Relaxed structures from a DFT study of interstitial Mo in GaN (P63mc)

They can include metastable forms and reference structures, such as a clean host or a free molecule. Learned potentials proposed many of the starting structures, and made any amorphous part.

A periodic cell (Ga36MoN36, charge +4), relaxed in r2SCAN:
73
Lattice="9.5516 0 0 4.7758 8.2719 0 0 0 10.3689" pbc="T T T"
Ga 3.21 1.817 0.026
Ga 6.358 1.817 0.025
Ga 4.784 4.543 0.011
Ga 7.968 4.548 0.004
Ga 11.15 4.549 0.001
Mo 9.558 0.52 0.994
N 7.953 4.601 1.949
N 11.156 4.598 1.949
N 6.289 7.433 1.901
N 9.554 7.367 1.942
N 12.821 7.43 1.891
N 3.211 1.854 1.968
N 6.345 1.855 1.967
N 4.779 4.59 1.95
N 9.557 1.851 2.146
Ga 4.778 0.925 2.619
Ga 3.202 3.685 2.614
Ga 6.355 3.686 2.615
Ga 7.982 6.438 2.583
Ga 11.122 6.434 2.584
Ga 9.553 3.808 2.669
Ga 4.777 6.362 2.659
Ga 1.839 0.908 2.818
Ga 7.715 0.906 2.817
N 3.2 3.671 4.546
N 6.363 3.672 4.547
N 7.952 6.456 4.51
N 11.161 6.455 4.509
N 4.782 0.928 4.556
N 9.556 3.689 4.588
N 4.781 6.426 4.57
N 1.606 0.921 4.675
N 7.956 0.923 4.673
Ga 3.231 1.867 5.242
Ga 6.331 1.869 5.243
Ga 9.557 1.864 5.236
Ga 4.781 4.58 5.21
Ga 7.927 4.615 5.152
Ga 11.187 4.613 5.152
Ga 6.37 7.316 5.216
Ga 12.743 7.317 5.216
Ga 9.557 7.364 5.165
N 7.916 4.604 7.083
N 11.189 4.601 7.082
N 9.553 7.345 7.112
N 3.203 1.831 7.177
N 6.35 1.834 7.178
N 4.777 4.568 7.158
N 6.37 7.306 7.159
N 12.738 7.307 7.159
N 9.553 1.845 7.286
Ga 9.551 3.84 7.625
Ga 1.673 0.846 7.693
Ga 7.882 0.848 7.694
Ga 7.988 6.409 7.737
Ga 11.12 6.408 7.736
Ga 4.778 0.894 7.799
Ga 3.188 3.67 7.792
Ga 6.366 3.671 7.793
Ga 4.778 6.389 7.769
Ga 9.562 1.991 9.437
N 9.558 3.804 9.603
N 4.783 0.891 9.747
N 3.179 3.641 9.744
N 6.388 3.641 9.745
N 8.04 6.357 9.689
N 11.08 6.36 9.689
N 1.586 0.839 9.783
N 7.982 0.84 9.78
N 4.784 6.418 9.751
Ga 6.5 7.179 10.242
Ga 12.621 7.181 10.239
Ga 9.559 7.34 10.367

A periodic cell (Ga36MoN36, charge +4, atomic moments summing to 1.8 μB), relaxed in r2SCAN:
73
Lattice="9.5516 0 0 4.7758 8.2719 0 0 0 10.3689" pbc="T T T"
Ga 3.186 1.825 0.043
Ga 6.34 1.846 0.029
Ga 4.766 4.548 0.016
Ga 7.962 4.554 0.014
Ga 11.141 4.551 0.012
Ga 9.556 7.352 0.006
Mo 9.547 0.347 0.931
N 6.347 7.42 1.941
N 9.573 7.368 1.943
N 12.836 7.427 1.873
N 3.211 1.848 1.978
N 6.362 1.857 1.971
N 4.781 4.588 1.951
N 7.96 4.602 1.953
N 11.156 4.591 1.954
N 9.622 1.798 2.144
Ga 4.785 0.926 2.622
Ga 3.202 3.679 2.619
Ga 6.364 3.689 2.616
Ga 9.552 3.732 2.634
Ga 8.005 6.435 2.602
Ga 11.129 6.426 2.585
Ga 4.811 6.345 2.672
Ga 1.773 0.961 2.827
Ga 7.8 0.973 2.799
N 6.367 3.677 4.548
N 7.969 6.449 4.526
N 11.172 6.453 4.51
N 4.785 0.928 4.558
N 3.205 3.668 4.552
N 9.56 3.679 4.577
N 4.79 6.428 4.575
N 1.616 0.918 4.705
N 7.967 0.926 4.671
Ga 7.941 4.608 5.147
Ga 11.183 4.606 5.141
Ga 3.234 1.861 5.25
Ga 6.334 1.869 5.229
Ga 9.569 1.864 5.24
Ga 4.783 4.579 5.214
Ga 6.387 7.318 5.215
Ga 12.75 7.321 5.208
Ga 9.566 7.367 5.164
N 7.915 4.606 7.082
N 11.183 4.601 7.077
N 9.552 7.356 7.111
N 3.195 1.834 7.19
N 6.339 1.842 7.169
N 4.771 4.575 7.164
N 6.37 7.306 7.163
N 12.736 7.311 7.159
N 9.544 1.849 7.304
Ga 9.548 3.849 7.627
Ga 1.662 0.845 7.69
Ga 7.864 0.855 7.681
Ga 7.989 6.413 7.727
Ga 11.111 6.408 7.715
Ga 4.771 0.902 7.806
Ga 3.181 3.673 7.793
Ga 6.363 3.678 7.79
Ga 4.782 6.396 7.767
Ga 9.517 2.008 9.425
N 9.548 3.811 9.613
N 3.164 3.645 9.745
N 6.373 3.666 9.743
N 8.05 6.363 9.681
N 11.059 6.358 9.674
N 1.517 0.842 9.801
N 4.764 0.904 9.755
N 7.953 0.879 9.764
N 4.776 6.437 9.762
Ga 12.587 7.195 10.175
Ga 6.522 7.149 10.273

A periodic cell (Ga36MoN36, charge +2, atomic moments summing to 1.8 μB), relaxed in r2SCAN:
73
Lattice="9.5516 0 0 4.7758 8.2719 0 0 0 10.3689" pbc="T T T"
Ga 3.219 1.844 0.031
Ga 6.347 1.841 0.029
Ga 4.782 4.594 0.021
Ga 7.963 4.558 0.019
Ga 11.15 4.558 0.018
Ga 9.556 7.352 0.005
Mo 9.554 0.244 0.821
N 9.555 7.36 1.945
N 12.728 7.383 1.943
N 3.203 1.852 1.975
N 6.357 1.853 1.974
N 4.78 4.6 1.958
N 7.967 4.59 1.957
N 11.146 4.591 1.956
N 6.383 7.381 1.954
N 9.562 1.788 2.201
Ga 4.78 0.924 2.609
Ga 3.196 3.684 2.608
Ga 6.363 3.685 2.608
Ga 9.557 3.667 2.618
Ga 4.78 6.389 2.646
Ga 7.987 6.428 2.601
Ga 11.123 6.429 2.599
Ga 1.699 0.968 2.761
Ga 7.862 0.97 2.757
N 4.782 0.922 4.549
N 3.204 3.678 4.548
N 6.361 3.679 4.548
N 7.965 6.438 4.535
N 11.152 6.437 4.532
N 9.559 3.672 4.574
N 4.783 6.439 4.57
N 1.621 0.916 4.67
N 7.944 0.917 4.666
Ga 7.95 4.596 5.149
Ga 11.167 4.595 5.149
Ga 9.558 1.841 5.223
Ga 3.225 1.859 5.221
Ga 6.34 1.859 5.22
Ga 4.783 4.597 5.209
Ga 6.382 7.33 5.208
Ga 12.735 7.33 5.205
Ga 9.559 7.362 5.166
N 7.932 4.594 7.088
N 11.173 4.59 7.088
N 9.552 7.358 7.113
N 3.209 1.847 7.16
N 6.345 1.847 7.16
N 9.553 1.837 7.25
N 4.777 4.6 7.167
N 6.374 7.32 7.158
N 12.731 7.32 7.155
Ga 9.552 3.77 7.647
Ga 1.657 0.881 7.719
Ga 7.898 0.88 7.716
Ga 7.988 6.408 7.719
Ga 11.117 6.406 7.717
Ga 4.777 0.91 7.799
Ga 3.188 3.679 7.788
Ga 6.366 3.679 7.787
Ga 4.776 6.43 7.792
N 9.556 3.809 9.613
N 1.692 0.864 9.708
N 4.782 0.903 9.747
N 7.872 0.855 9.706
Ga 9.559 2.004 9.711
N 3.191 3.678 9.743
N 6.373 3.676 9.742
N 8.064 6.345 9.668
N 11.045 6.344 9.666
N 4.777 6.485 9.784
Ga 6.586 7.227 10.263
Ga 12.525 7.221 10.257

A periodic cell (Ga36MoN36), relaxed in r2SCAN:
73
Lattice="9.5516 0 0 4.7758 8.2719 0 0 0 10.3689" pbc="T T T"
Ga 3.199 1.844 0.04
Ga 6.361 1.842 0.04
Ga 4.777 4.584 0.039
Ga 7.956 4.591 0.017
Ga 11.152 4.592 0.014
Ga 9.555 7.357 0.012
Mo 9.551 0.002 0.961
N 9.581 2.055 1.877
N 12.563 7.237 1.876
N 6.555 7.252 1.889
N 3.2 1.841 1.981
N 6.372 1.839 1.981
N 4.783 4.588 1.979
N 7.967 4.597 1.963
N 11.146 4.597 1.958
N 9.556 7.349 1.955
Ga 1.594 0.919 2.612
Ga 4.784 0.916 2.602
Ga 7.976 0.911 2.608
Ga 3.188 3.677 2.6
Ga 6.374 3.675 2.604
Ga 9.558 3.736 2.634
Ga 4.781 6.441 2.609
Ga 8.016 6.405 2.635
Ga 11.099 6.405 2.628
N 1.6 0.922 4.559
N 4.783 0.926 4.552
N 7.964 0.922 4.557
N 3.195 3.675 4.551
N 6.371 3.676 4.553
N 9.558 3.684 4.575
N 4.782 6.434 4.557
N 7.971 6.433 4.576
N 11.146 6.434 4.57
Ga 3.192 1.841 5.191
Ga 6.372 1.842 5.191
Ga 9.558 1.834 5.189
Ga 4.782 4.595 5.191
Ga 7.953 4.591 5.178
Ga 11.165 4.59 5.173
Ga 6.369 7.358 5.188
Ga 9.558 7.37 5.177
Ga 12.746 7.358 5.187
N 7.943 4.584 7.109
N 11.16 4.581 7.106
N 9.55 7.369 7.108
N 3.187 1.837 7.151
N 6.367 1.837 7.151
N 9.552 1.835 7.157
N 4.777 4.592 7.151
N 6.367 7.351 7.156
N 12.734 7.35 7.156
Ga 9.552 3.705 7.705
Ga 7.984 6.416 7.707
Ga 11.116 6.414 7.703
Ga 1.599 0.92 7.8
Ga 4.777 0.918 7.791
Ga 7.954 0.92 7.8
Ga 3.186 3.674 7.791
Ga 6.366 3.673 7.793
Ga 4.776 6.425 7.799
N 9.552 3.808 9.63
N 8.071 6.367 9.634
N 11.034 6.367 9.628
N 4.78 0.914 9.742
N 3.184 3.677 9.742
N 6.372 3.676 9.745
N 1.617 0.93 9.775
N 7.941 0.932 9.772
N 4.778 6.407 9.77
Ga 9.563 2.089 10.263
Ga 6.588 7.233 10.27
Ga 12.523 7.228 10.254

A periodic cell (Ga36MoN36, charge +6), relaxed in r2SCAN:
73
Lattice="9.5516 0 0 4.7758 8.2719 0 0 0 10.3689" pbc="T T T"
Ga 7.967 4.582 0.009
Ga 11.165 4.575 0.024
Ga 9.564 7.35 0.022
Ga 7.862 1.025 1.729
Ga 4.858 6.267 1.816
N 3.275 1.869 1.902
N 6.274 1.892 1.853
N 4.795 4.458 1.862
N 9.588 1.775 2.003
N 7.97 4.572 1.957
N 11.169 4.596 1.97
N 9.592 7.342 1.968
N 6.387 7.369 1.975
N 12.867 7.409 2.126
Ga 1.763 0.978 2.378
Ga 4.808 0.893 2.58
Ga 3.193 3.682 2.581
Ga 6.398 3.665 2.592
Ga 9.564 3.683 2.598
Ga 8.005 6.399 2.594
Ga 11.148 6.412 2.636
Mo 14.082 8.161 3.722
N 1.437 0.82 4.448
N 4.78 0.886 4.523
N 3.172 3.674 4.523
N 6.373 3.668 4.533
N 9.546 3.682 4.535
N 7.969 6.405 4.534
N 8.014 0.796 4.625
N 11.111 6.4 4.572
N 4.699 6.547 4.6
Ga 3.25 1.863 5.167
Ga 6.298 1.861 5.205
Ga 4.771 4.52 5.191
Ga 7.962 4.584 5.202
Ga 11.133 4.57 5.206
Ga 9.535 7.332 5.206
Ga 9.62 2.026 5.375
Ga 6.554 7.296 5.355
Ga 12.494 7.18 5.53
N 3.164 1.811 7.076
N 6.373 1.812 7.129
N 4.768 4.596 7.117
N 7.974 4.583 7.128
N 11.134 4.58 7.134
N 9.55 7.324 7.133
N 9.551 1.829 7.233
N 6.375 7.331 7.22
N 12.732 7.335 7.362
Ga 4.756 0.881 7.733
Ga 3.16 3.656 7.735
Ga 6.388 3.677 7.717
Ga 1.621 0.914 7.8
Ga 7.94 0.955 7.84
Ga 9.55 3.71 7.826
Ga 4.815 6.376 7.841
Ga 8.001 6.388 7.818
Ga 11.064 6.369 7.849
N 6.406 3.686 9.646
N 1.631 0.917 9.734
N 4.761 0.88 9.668
N 3.166 3.655 9.672
N 9.568 3.691 9.761
N 8.002 6.409 9.752
N 11.135 6.406 9.779
N 7.963 0.941 9.891
N 4.82 6.396 9.873
Ga 12.719 7.308 10.144
Ga 6.236 1.904 10.242
Ga 3.231 1.846 10.309
Ga 9.658 1.886 10.294
Ga 4.782 4.442 10.252
Ga 6.478 7.378 10.297

A periodic cell (Ga36MoN36, charge +1, atomic moments summing to 0.9 μB), relaxed in r2SCAN:
73
Lattice="9.5516 0 0 4.7758 8.2719 0 0 0 10.3689" pbc="T T T"
Ga 6.354 1.845 0.014
Ga 3.212 1.851 0.018
Ga 4.777 4.576 0.013
Ga 7.947 4.586 0.018
Ga 11.16 4.588 0.015
Ga 9.555 7.368 0.015
Mo 4.791 8.268 0.812
N 3.211 1.85 1.961
N 6.359 1.848 1.958
N 9.57 1.889 2.026
N 4.782 4.577 1.958
N 7.964 4.594 1.957
N 11.147 4.592 1.955
N 6.419 7.337 2.039
N 12.688 7.322 2.002
N 9.554 7.353 1.955
Ga 4.783 0.921 2.605
Ga 3.191 3.676 2.605
Ga 6.369 3.674 2.606
Ga 9.557 3.703 2.627
Ga 7.985 6.422 2.624
Ga 11.122 6.418 2.618
Ga 1.669 0.957 2.668
Ga 7.906 0.951 2.652
Ga 4.782 6.365 2.655
N 4.785 0.926 4.548
N 3.195 3.677 4.548
N 6.371 3.676 4.548
N 1.608 0.929 4.599
N 7.963 0.924 4.582
N 9.557 3.682 4.564
N 4.781 6.43 4.586
N 7.969 6.433 4.563
N 11.146 6.433 4.556
Ga 3.205 1.849 5.206
Ga 6.367 1.845 5.201
Ga 9.559 1.843 5.197
Ga 4.783 4.587 5.2
Ga 7.956 4.592 5.173
Ga 11.159 4.593 5.173
Ga 6.376 7.355 5.195
Ga 9.558 7.366 5.171
Ga 12.737 7.353 5.191
N 6.363 1.839 7.149
N 4.777 4.583 7.148
N 7.949 4.584 7.113
N 11.155 4.583 7.113
N 9.551 7.363 7.111
N 3.196 1.842 7.151
N 9.551 1.84 7.159
N 6.372 7.347 7.16
N 12.727 7.347 7.15
Ga 9.551 3.701 7.71
Ga 7.986 6.414 7.705
Ga 11.118 6.415 7.708
Ga 1.605 0.926 7.764
Ga 4.778 0.916 7.782
Ga 7.95 0.919 7.766
Ga 3.186 3.674 7.784
Ga 6.368 3.673 7.782
Ga 4.77 6.418 7.757
N 1.643 0.95 9.729
N 4.782 0.912 9.734
N 7.923 0.931 9.727
N 3.183 3.68 9.735
N 6.374 3.677 9.735
N 9.551 3.801 9.662
N 4.763 6.387 9.716
N 8.072 6.365 9.658
N 11.036 6.369 9.659
Ga 9.562 2.079 10.233
Ga 6.578 7.241 10.19
Ga 12.53 7.236 10.221

A periodic cell (Ga36MoN36, charge +3, atomic moments summing to 2.7 μB), relaxed in r2SCAN:
73
Lattice="9.5516 0 0 4.7758 8.2719 0 0 0 10.3689" pbc="T T T"
Ga 3.204 1.846 0.04
Ga 6.361 1.844 0.038
Ga 4.781 4.569 0.023
Ga 7.967 4.554 0.022
Ga 11.145 4.553 0.02
Ga 9.557 7.359 0.01
Mo 9.554 0.225 0.85
N 6.348 7.4 1.941
N 9.555 7.365 1.946
N 12.762 7.401 1.933
N 3.199 1.849 1.979
N 6.361 1.85 1.978
N 4.779 4.588 1.958
N 7.959 4.598 1.958
N 11.15 4.598 1.957
N 9.56 1.799 2.15
Ga 4.779 0.927 2.617
Ga 3.193 3.681 2.615
Ga 6.363 3.682 2.616
Ga 9.555 3.684 2.611
Ga 7.987 6.433 2.6
Ga 11.122 6.433 2.599
Ga 4.779 6.354 2.671
Ga 1.697 0.989 2.779
Ga 7.863 0.992 2.78
N 7.962 6.445 4.529
N 11.155 6.445 4.528
N 4.783 0.927 4.554
N 3.203 3.676 4.552
N 6.362 3.676 4.553
N 9.558 3.672 4.572
N 4.783 6.431 4.579
N 1.612 0.921 4.682
N 7.953 0.922 4.682
Ga 7.947 4.601 5.142
Ga 11.17 4.6 5.143
Ga 3.227 1.861 5.226
Ga 6.337 1.861 5.227
Ga 9.559 1.853 5.237
Ga 4.782 4.585 5.215
Ga 6.381 7.327 5.207
Ga 12.736 7.328 5.206
Ga 9.558 7.367 5.163
N 7.924 4.601 7.082
N 11.18 4.597 7.082
N 9.553 7.361 7.111
N 3.208 1.843 7.17
N 6.346 1.845 7.171
N 4.777 4.588 7.17
N 6.374 7.314 7.16
N 12.734 7.313 7.159
N 9.553 1.846 7.302
Ga 9.551 3.821 7.638
Ga 1.675 0.861 7.7
Ga 7.881 0.862 7.7
Ga 7.993 6.41 7.715
Ga 11.113 6.409 7.713
Ga 4.777 0.91 7.805
Ga 3.186 3.678 7.791
Ga 6.367 3.679 7.791
Ga 4.778 6.414 7.777
Ga 9.559 2 9.517
N 9.554 3.808 9.619
N 1.612 0.874 9.746
N 7.954 0.87 9.744
N 3.183 3.672 9.744
N 6.38 3.671 9.745
N 8.068 6.352 9.668
N 11.046 6.353 9.667
N 4.782 0.911 9.755
N 4.781 6.464 9.777
Ga 6.567 7.188 10.242
Ga 12.548 7.182 10.238

A periodic cell (Ga36MoN36, charge +5, atomic moments summing to 0.9 μB), relaxed in r2SCAN:
73
Lattice="9.5516 0 0 4.7758 8.2719 0 0 0 10.3689" pbc="T T T"
Ga 3.205 1.824 0.032
Ga 6.362 1.825 0.032
Ga 4.784 4.523 0.011
Ga 7.967 4.551 0.005
Ga 11.15 4.552 0.001
Ga 9.56 7.348 0.001
Mo 9.56 0.438 1.011
N 4.78 4.586 1.949
N 7.95 4.603 1.947
N 11.158 4.598 1.946
N 9.554 7.372 1.941
N 12.843 7.447 1.879
N 6.267 7.456 1.888
N 3.209 1.855 1.97
N 6.348 1.856 1.97
N 9.557 1.836 2.088
Ga 4.778 0.927 2.627
Ga 3.201 3.686 2.621
Ga 6.357 3.686 2.622
Ga 7.996 6.429 2.588
Ga 11.108 6.424 2.589
Ga 9.553 3.81 2.66
Ga 4.777 6.333 2.682
Ga 1.851 0.925 2.843
Ga 7.703 0.92 2.842
N 3.199 3.669 4.549
N 6.364 3.671 4.55
N 7.949 6.46 4.507
N 11.164 6.458 4.507
N 4.781 0.933 4.561
N 9.556 3.69 4.578
N 4.781 6.423 4.578
N 1.6 0.924 4.688
N 7.961 0.924 4.687
Ga 7.926 4.616 5.147
Ga 11.188 4.614 5.147
Ga 9.557 1.877 5.237
Ga 4.781 4.571 5.215
Ga 6.371 7.314 5.219
Ga 12.743 7.314 5.219
Ga 9.558 7.369 5.163
Ga 3.234 1.871 5.253
Ga 6.328 1.873 5.253
N 7.912 4.61 7.077
N 11.192 4.606 7.077
N 9.554 7.351 7.108
N 3.2 1.829 7.189
N 6.354 1.832 7.191
N 4.777 4.559 7.159
N 6.368 7.303 7.165
N 12.741 7.304 7.165
N 9.552 1.853 7.295
Ga 9.551 3.871 7.618
Ga 1.671 0.842 7.672
Ga 7.883 0.844 7.673
Ga 7.994 6.412 7.726
Ga 11.115 6.411 7.725
Ga 4.778 0.894 7.805
Ga 3.184 3.671 7.792
Ga 6.369 3.673 7.793
Ga 4.779 6.376 7.756
Ga 9.558 2.015 9.377
N 9.556 3.813 9.607
N 3.172 3.638 9.743
N 6.394 3.639 9.744
N 4.785 6.397 9.744
N 8.047 6.364 9.684
N 11.076 6.368 9.684
N 1.518 0.851 9.831
N 4.783 0.897 9.754
N 8.048 0.851 9.83
Ga 6.493 7.155 10.199
Ga 12.629 7.156 10.199

A periodic cell (Ga36MoN36, charge +3, atomic moments summing to 2.7 μB), relaxed in r2SCAN:
73
Lattice="9.5516 0 0 4.7758 8.2719 0 0 0 10.3689" pbc="T T T"
Ga 7.961 4.579 0.004
Ga 11.135 4.58 0.004
Ga 9.548 7.327 0.004
Ga 9.549 1.942 0.099
Ga 6.471 7.27 0.097
Ga 12.622 7.269 0.099
N 3.168 1.812 1.921
N 6.367 1.811 1.921
N 4.767 4.583 1.921
N 7.96 4.578 1.939
N 11.126 4.578 1.939
N 9.543 7.319 1.938
N 9.543 1.821 1.992
N 6.364 7.327 1.989
N 12.722 7.328 1.992
Ga 4.768 0.883 2.539
Ga 3.164 3.661 2.541
Ga 6.37 3.661 2.539
Ga 1.592 0.901 2.598
Ga 7.942 0.902 2.6
Ga 9.543 3.677 2.611
Ga 4.767 6.403 2.599
Ga 7.97 6.401 2.61
Ga 11.116 6.4 2.609
N 4.773 0.883 4.477
N 3.169 3.666 4.479
N 6.378 3.667 4.478
N 1.597 0.905 4.561
N 7.949 0.905 4.566
N 9.549 3.659 4.559
N 4.775 6.407 4.56
N 7.959 6.414 4.558
N 11.139 6.413 4.557
Ga 3.222 1.843 5.067
Ga 6.321 1.845 5.064
Ga 9.551 1.827 5.139
Ga 4.774 4.531 5.069
Ga 6.371 7.331 5.141
Ga 12.728 7.327 5.137
Ga 7.952 4.574 5.163
Ga 11.146 4.574 5.164
Ga 9.549 7.34 5.163
N 3.3 1.884 7.026
N 6.236 1.889 7.024
N 4.772 4.427 7.027
N 7.949 4.568 7.121
N 11.143 4.568 7.121
N 9.546 7.336 7.12
N 9.549 1.79 7.165
N 6.341 7.343 7.167
N 12.75 7.337 7.165
Ga 1.814 1.024 7.544
Ga 7.729 1.022 7.517
Ga 4.771 6.147 7.547
Ga 4.77 0.879 7.765
Ga 3.163 3.66 7.763
Ga 6.379 3.661 7.766
Ga 9.546 3.679 7.776
Ga 7.978 6.396 7.776
Ga 11.114 6.397 7.776
Mo 4.767 8.255 8.634
N 1.585 0.895 9.691
N 4.772 0.893 9.702
N 7.956 0.891 9.698
N 3.175 3.66 9.701
N 6.369 3.66 9.702
N 9.548 3.68 9.714
N 4.768 6.417 9.697
N 7.977 6.401 9.713
N 11.117 6.401 9.714
Ga 3.211 1.837 10.363
Ga 6.341 1.833 10.36
Ga 4.771 4.546 10.361

A periodic cell (Ga36MoN36), relaxed in r2SCAN:
73
Lattice="9.5516 0 0 4.7758 8.2719 0 0 0 10.3689" pbc="T T T"
Ga 7.955 4.588 0.024
Ga 11.14 4.594 0.037
Ga 9.551 7.348 0.032
Ga 3.196 1.842 0.061
Ga 6.369 1.839 0.069
Ga 4.778 4.599 0.066
Mo 14.241 8.268 1.197
N 9.872 2.053 1.791
N 12.49 7.164 1.795
N 6.622 7.437 1.858
N 6.389 1.839 2.016
N 3.287 1.884 1.994
N 4.798 4.616 2.011
N 7.962 4.588 1.973
N 11.138 4.595 1.979
N 9.537 7.346 1.976
Ga 4.804 0.911 2.625
Ga 3.195 3.7 2.614
Ga 6.371 3.674 2.634
Ga 9.559 3.687 2.616
Ga 7.979 6.417 2.63
Ga 11.059 6.385 2.645
Ga 7.886 0.824 2.726
Ga 1.708 0.983 2.676
Ga 4.691 6.43 2.699
N 1.607 0.925 4.602
N 4.777 0.919 4.575
N 7.923 0.911 4.649
N 3.19 3.675 4.567
N 6.359 3.67 4.583
N 9.54 3.663 4.568
N 4.76 6.417 4.626
N 7.954 6.424 4.576
N 11.132 6.426 4.592
Ga 3.202 1.849 5.22
Ga 6.344 1.846 5.248
Ga 9.545 1.825 5.202
Ga 4.773 4.579 5.234
Ga 7.947 4.584 5.191
Ga 11.147 4.574 5.181
Ga 6.362 7.35 5.201
Ga 9.54 7.363 5.193
Ga 12.722 7.341 5.25
N 7.934 4.579 7.126
N 11.151 4.569 7.114
N 9.535 7.366 7.125
N 3.195 1.842 7.166
N 6.355 1.837 7.194
N 9.548 1.831 7.163
N 4.77 4.586 7.185
N 6.364 7.342 7.157
N 12.723 7.34 7.205
Ga 9.542 3.699 7.722
Ga 7.974 6.41 7.736
Ga 11.093 6.399 7.719
Ga 1.606 0.915 7.771
Ga 4.77 0.912 7.825
Ga 7.95 0.925 7.811
Ga 3.177 3.673 7.82
Ga 6.358 3.671 7.827
Ga 4.782 6.42 7.81
N 9.546 3.787 9.646
N 11.035 6.368 9.637
N 1.625 0.918 9.726
N 8.042 6.375 9.664
N 4.784 0.912 9.771
N 7.953 0.95 9.786
N 3.182 3.684 9.77
N 6.362 3.674 9.777
N 4.801 6.423 9.782
Ga 9.619 2.033 10.228
Ga 12.559 7.248 10.194
Ga 6.553 7.296 10.272

A periodic cell (Ga36MoN36), relaxed in r2SCAN:
73
Lattice="9.5516 0 0 4.7758 8.2719 0 0 0 10.3689" pbc="T T T"
Ga 6.377 1.848 0.021
Ga 9.559 1.857 0.01
Ga 11.147 4.608 0.01
Ga 9.548 7.361 0.024
Ga 12.764 7.354 0.029
N 6.16 7.856 1.516
Mo 6.343 6.053 1.587
N 3.202 1.859 1.947
N 4.786 4.425 1.903
N 7.928 4.475 1.919
N 6.368 1.783 1.957
N 9.504 1.92 1.957
N 11.14 4.602 1.962
N 9.624 7.367 1.977
N 12.67 7.362 1.983
Ga 4.778 0.92 2.593
Ga 7.964 0.924 2.593
Ga 1.568 1.079 2.574
Ga 3.174 3.669 2.589
Ga 9.537 3.707 2.599
Ga 11.143 6.432 2.619
Ga 6.373 3.556 2.668
Ga 4.512 6.427 2.869
Ga 8.177 6.492 2.855
N 1.593 0.901 4.517
N 4.792 0.921 4.546
N 7.953 0.922 4.548
N 3.178 3.67 4.539
N 9.562 3.68 4.548
N 6.372 3.665 4.59
N 11.151 6.434 4.566
N 4.696 6.426 4.761
N 8.05 6.43 4.758
Ga 3.197 1.829 5.155
Ga 6.373 1.831 5.219
Ga 9.544 1.837 5.156
Ga 4.766 4.551 5.223
Ga 7.977 4.56 5.222
Ga 11.148 4.602 5.195
Ga 6.372 7.332 5.168
Ga 9.625 7.391 5.269
Ga 12.675 7.396 5.271
N 3.205 1.842 7.093
N 9.526 1.85 7.095
N 4.771 4.561 7.15
N 11.144 4.609 7.141
N 6.365 7.361 7.142
N 6.369 1.833 7.16
N 7.961 4.57 7.15
N 9.592 7.381 7.182
N 12.695 7.382 7.183
Ga 1.588 0.972 7.668
Ga 4.736 6.419 7.697
Ga 7.997 6.426 7.698
Ga 4.776 0.932 7.811
Ga 7.961 0.932 7.815
Ga 3.168 3.664 7.767
Ga 6.37 3.668 7.78
Ga 9.562 3.672 7.77
Ga 11.144 6.436 7.842
N 1.594 1.06 9.583
N 4.723 6.428 9.625
N 8.026 6.446 9.63
N 3.16 3.674 9.706
N 6.378 3.677 9.72
N 9.577 3.684 9.709
N 4.779 0.935 9.755
N 7.972 0.929 9.759
N 11.152 6.446 9.777
Ga 6.373 7.474 9.954
Ga 4.74 4.571 10.285
Ga 8.004 4.594 10.301
Ga 3.184 1.849 10.366

A periodic cell (Ga36MoN36, atomic moments summing to 1.7 μB), relaxed in r2SCAN:
73
Lattice="9.5516 0 0 4.7758 8.2719 0 0 0 10.3689" pbc="T T T"
Ga 6.392 1.809 0.014
Ga 9.575 1.857 0.029
Ga 11.15 4.606 0.012
Ga 9.558 7.347 0.028
Ga 12.812 7.332 0.057
N 5.902 7.861 1.4
Mo 6.31 6.034 1.511
N 3.182 1.836 1.944
N 4.78 4.464 1.887
N 7.926 4.521 1.92
N 6.365 1.788 1.957
N 9.504 1.954 1.976
N 11.145 4.607 1.966
N 9.614 7.362 1.986
N 12.68 7.356 2.017
Ga 1.547 0.99 2.544
Ga 4.773 0.918 2.591
Ga 7.973 0.934 2.592
Ga 6.372 3.568 2.645
Ga 3.175 3.666 2.578
Ga 9.533 3.733 2.601
Ga 11.142 6.431 2.632
Ga 4.552 6.499 2.939
Ga 8.14 6.53 2.875
N 1.589 0.9 4.512
N 4.791 0.917 4.543
N 7.956 0.921 4.549
N 3.179 3.675 4.529
N 6.374 3.667 4.573
N 9.563 3.692 4.55
N 11.151 6.436 4.581
N 4.701 6.438 4.808
N 8.044 6.433 4.767
Ga 3.195 1.832 5.139
Ga 9.546 1.845 5.15
Ga 6.373 1.829 5.208
Ga 4.767 4.548 5.218
Ga 7.977 4.564 5.225
Ga 11.151 4.601 5.205
Ga 6.38 7.347 5.2
Ga 9.621 7.388 5.28
Ga 12.668 7.402 5.293
N 3.222 1.846 7.076
N 6.378 1.811 7.146
N 9.523 1.857 7.09
N 4.78 4.551 7.142
N 7.962 4.572 7.154
N 11.148 4.606 7.15
N 6.373 7.371 7.163
N 9.594 7.37 7.195
N 12.706 7.373 7.203
Ga 1.596 1 7.644
Ga 4.749 6.404 7.702
Ga 7.998 6.423 7.721
Ga 4.781 0.927 7.809
Ga 7.972 0.925 7.825
Ga 6.377 3.643 7.762
Ga 3.175 3.662 7.765
Ga 9.563 3.673 7.782
Ga 11.152 6.432 7.856
N 1.612 1.112 9.545
N 4.768 6.395 9.63
N 6.39 3.608 9.682
N 3.172 3.679 9.704
N 9.566 3.694 9.721
N 8.006 6.455 9.66
N 4.784 0.918 9.755
N 8 0.904 9.771
N 11.174 6.447 9.792
Ga 6.363 7.538 9.92
Ga 4.784 4.527 10.271
Ga 7.963 4.577 10.305
Ga 3.197 1.856 10.359
